Trigonal GaSbAl2N2As2 from first principles

This crystal was modelled from GaAlNP (P3m1; itself made from GaAlN2 by substitution) by replacing P by As, then making a 1 + 1 superlattice of Ga and Sb (0001) planes (on the ordered crystal's own axes).

VASP relaxed the cell in PBEsol, with PBE PAW potentials (N, Al, Ga_d, As, Sb), a 520 eV cutoff, Gaussian smearing of 0.1 eV. A copy was also relaxed with the machine-learned potential MACE-MPA-0.

Computing times, on virtual CPUs of a shared server
Method | k-points | One run
PBEsol (VASP) | 11×11×3 | 2.2 min on 1 CPU
MS2 (VASP) | 11×11×3 | 4.7 min on 2 CPUs
MACE-MPA-0 | n/a | under 1 s on 1 CPU
One run is the wall time to compute the 8-atom cell from scratch, at fixed geometry with those k-points, plus any analysis of its bands, orbitals and charges, which differs between methods.

A machine-learned potential finds that this structure, once disturbed, distorts and gains at least 108 meV per atom. The density of states is a broadened average over interpolated bands, and can be 20% or more from the value at the Fermi level itself.

Property | PBEsol | MACE-MPA-0
Formation energy (eV/atom) | −0.070 | −0.175
Volume per atom (Å³) | 18.57 | 18.67
Bulk modulus (GPa) | n/a | 80
Density of states within 0.4 eV of E_F (states/eV per atom) | 0.14 | n/a

It has no band gap in PBEsol.

At 0 K, MACE-MPA-0 finds it unstable, with imaginary vibration in a supercell of 32 atoms (down to 64i cm⁻¹).

The crystal is trigonal (P3m1). Its primitive cell in extended XYZ format, in Å:
8
Lattice="3.8225 0 0 -1.9112 3.3103 0 0 0 11.7384" pbc="T T T"
N 1.911 1.103 3.703
N 1.911 1.103 9.503
Al 1.911 1.103 5.637
Al 1.911 1.103 11.371
As 0 0 0.611
As 0 0 6.575
Sb 0 0 3.286
Ga 0 0 9.043